Relaxed structures: YPdZnGe2

In YPdZnGe2, one Pd atom in 5 was replaced by Li or Cu. All runs used one cell of 25 atoms, in which the atoms and the lattice relaxed.

YPdZnGe2 (I-4m2), relaxed in r2SCAN+SOC:
{"group": "I-4m2", "cell": {"a": 4.095, "c": 10.717}, "sites": [["Ge", "4e", 0, 0, 0.3867], ["Pd", "2d", 0, 0.5, 0.75], ["Y", "2a", 0, 0, 0], ["Zn", "2c", 0, 0.5, 0.25]]}

YPdZnGe2 (I-4m2), relaxed in HSE03:
{"group": "I-4m2", "cell": {"a": 4.101, "c": 10.751}, "sites": [["Ge", "4e", 0, 0, 0.3871], ["Pd", "2d", 0, 0.5, 0.75], ["Y", "2a", 0, 0, 0], ["Zn", "2c", 0, 0.5, 0.25]]}

YPdZnGe2 (I-4m2), relaxed in HSE06:
{"group": "I-4m2", "cell": {"a": 4.098, "c": 10.735}, "sites": [["Ge", "4e", 0, 0, 0.3872], ["Pd", "2d", 0, 0.5, 0.75], ["Y", "2a", 0, 0, 0], ["Zn", "2c", 0, 0.5, 0.25]]}

Li substituting for Pd in YPdZnGe2 (I-4m2), 1 in 5, relaxed in r2SCAN:
{"group": "I-4", "cell": {"a": 9.151, "c": 10.738}, "sites": [["Ge", "4f", 0, 0.5, 0.1371], ["Ge", "8g", 0.0969, 0.8056, 0.6401], ["Ge", "8g", 0.0994, 0.797, 0.8669], ["Li", "2b", 0, 0, 0.5], ["Pd", "8g", 0.1057, 0.3033, 0.9993], ["Y", "2d", 0, 0.5, 0.75], ["Y", "8g", 0.0997, 0.7994, 0.2461], ["Zn", "2a", 0, 0, 0], ["Zn", "8g", 0.0973, 0.2975, 0.4988]]}

Li substituting for Pd in YPdZnGe2 (I-4m2), 1 in 5, relaxed in PBEsol:
{"group": "I-4", "cell": {"a": 9.063, "c": 10.692}, "sites": [["Ge", "4f", 0, 0.5, 0.137], ["Ge", "8g", 0.0967, 0.8056, 0.6397], ["Ge", "8g", 0.0997, 0.7971, 0.8666], ["Li", "2b", 0, 0, 0.5], ["Pd", "8g", 0.105, 0.3032, 0.9991], ["Y", "2d", 0, 0.5, 0.75], ["Y", "8g", 0.1, 0.7993, 0.2466], ["Zn", "2a", 0, 0, 0], ["Zn", "8g", 0.0975, 0.2974, 0.4986]]}

Li substituting for Pd in YPdZnGe2 (I-4m2), 1 in 5, relaxed in r2SCAN+SOC:
{"group": "I-4", "cell": {"a": 9.151, "c": 10.734}, "sites": [["Ge", "4f", 0, 0.5, 0.1371], ["Ge", "8g", 0.0969, 0.8057, 0.6401], ["Ge", "8g", 0.0993, 0.7969, 0.8668], ["Li", "2b", 0, 0, 0.5], ["Pd", "8g", 0.1058, 0.3033, 0.9993], ["Y", "2d", 0, 0.5, 0.75], ["Y", "8g", 0.0997, 0.7994, 0.2462], ["Zn", "2a", 0, 0, 0], ["Zn", "8g", 0.0973, 0.2975, 0.4988]]}

Li substituting for Pd in YPdZnGe2 (I-4m2), 1 in 5, relaxed in HSE03:
{"group": "I-4", "cell": {"a": 9.167, "c": 10.774}, "sites": [["Ge", "4f", 0, 0.5, 0.1376], ["Ge", "8g", 0.0972, 0.8052, 0.6404], ["Ge", "8g", 0.0997, 0.7973, 0.8662], ["Li", "2b", 0, 0, 0.5], ["Pd", "8g", 0.1049, 0.303, 0.9993], ["Y", "2d", 0, 0.5, 0.75], ["Y", "8g", 0.0997, 0.7994, 0.246], ["Zn", "2a", 0, 0, 0], ["Zn", "8g", 0.0974, 0.2978, 0.4989]]}

Li substituting for Pd in YPdZnGe2 (I-4m2), 1 in 5, relaxed in HSE06:
{"group": "I-4", "cell": {"a": 9.16, "c": 10.759}, "sites": [["Ge", "4f", 0, 0.5, 0.1376], ["Ge", "8g", 0.0972, 0.8051, 0.6403], ["Ge", "8g", 0.0996, 0.7974, 0.8661], ["Li", "2b", 0, 0, 0.5], ["Pd", "8g", 0.1048, 0.3029, 0.9994], ["Y", "2d", 0, 0.5, 0.75], ["Y", "8g", 0.0996, 0.7995, 0.246], ["Zn", "2a", 0, 0, 0], ["Zn", "8g", 0.0974, 0.2979, 0.499]]}

Cu substituting for Pd in YPdZnGe2 (I-4m2), 1 in 5, relaxed in r2SCAN:
{"group": "I-4", "cell": {"a": 9.161, "c": 10.649}, "sites": [["Cu", "2b", 0, 0, 0.5], ["Ge", "4f", 0, 0.5, 0.1363], ["Ge", "8g", 0.0973, 0.8047, 0.6334], ["Ge", "8g", 0.0981, 0.8006, 0.862], ["Pd", "8g", 0.1023, 0.2997, 0.0002], ["Y", "2d", 0, 0.5, 0.75], ["Y", "8g", 0.101, 0.7989, 0.2499], ["Zn", "2a", 0, 0, 0], ["Zn", "8g", 0.1017, 0.3024, 0.5006]]}

Cu substituting for Pd in YPdZnGe2 (I-4m2), 1 in 5, relaxed in PBEsol:
{"group": "I-4", "cell": {"a": 9.079, "c": 10.6}, "sites": [["Cu", "2b", 0, 0, 0.5], ["Ge", "4f", 0, 0.5, 0.1363], ["Ge", "8g", 0.0974, 0.8046, 0.6332], ["Ge", "8g", 0.0982, 0.8007, 0.862], ["Pd", "8g", 0.1019, 0.2996, 0.0001], ["Y", "2d", 0, 0.5, 0.75], ["Y", "8g", 0.101, 0.799, 0.2503], ["Zn", "2a", 0, 0, 0], ["Zn", "8g", 0.1017, 0.3023, 0.5005]]}

Cu substituting for Pd in YPdZnGe2 (I-4m2), 1 in 5, relaxed in r2SCAN+SOC:
{"group": "I-4", "cell": {"a": 9.162, "c": 10.644}, "sites": [["Cu", "2b", 0, 0, 0.5], ["Ge", "4f", 0, 0.5, 0.1363], ["Ge", "8g", 0.0973, 0.8048, 0.6334], ["Ge", "8g", 0.098, 0.8006, 0.8621], ["Pd", "8g", 0.1024, 0.2997, 0.0002], ["Y", "2d", 0, 0.5, 0.75], ["Y", "8g", 0.101, 0.7989, 0.2499], ["Zn", "2a", 0, 0, 0], ["Zn", "8g", 0.1016, 0.3024, 0.5006]]}

Cu substituting for Pd in YPdZnGe2 (I-4m2), 1 in 5, relaxed in HSE03:
{"group": "I-4", "cell": {"a": 9.179, "c": 10.693}, "sites": [["Cu", "2b", 0, 0, 0.5], ["Ge", "4f", 0, 0.5, 0.1369], ["Ge", "8g", 0.0979, 0.8037, 0.6348], ["Ge", "8g", 0.0985, 0.8004, 0.8623], ["Pd", "8g", 0.1019, 0.3, 0.0002], ["Y", "2d", 0, 0.5, 0.75], ["Y", "8g", 0.1007, 0.7992, 0.2496], ["Zn", "2a", 0, 0, 0], ["Zn", "8g", 0.101, 0.3019, 0.5004]]}

Cu substituting for Pd in YPdZnGe2 (I-4m2), 1 in 5, relaxed in HSE06:
{"group": "I-4", "cell": {"a": 9.172, "c": 10.679}, "sites": [["Cu", "2b", 0, 0, 0.5], ["Ge", "4f", 0, 0.5, 0.1369], ["Ge", "8g", 0.098, 0.8036, 0.6349], ["Ge", "8g", 0.0985, 0.8005, 0.8623], ["Pd", "8g", 0.1018, 0.3, 0.0002], ["Y", "2d", 0, 0.5, 0.75], ["Y", "8g", 0.1007, 0.7992, 0.2495], ["Zn", "2a", 0, 0, 0], ["Zn", "8g", 0.101, 0.3019, 0.5004]]}
